Relaxed structures: VSe

In VSe, every Se atom was replaced by P or S. Each began in the structure of VSe, and the atoms and the lattice relaxed within its symmetry.

VS (P63/mmc), unstable to distortion according to a learned potential, relaxed in PBEsol (VASP):
{"group": "P6_3/mmc", "cell": {"a": 3.119, "c": 6.066}, "sites": [["S", "2c", "1/3", "2/3", 0.25], ["V", "2a", 0, 0, 0]]}
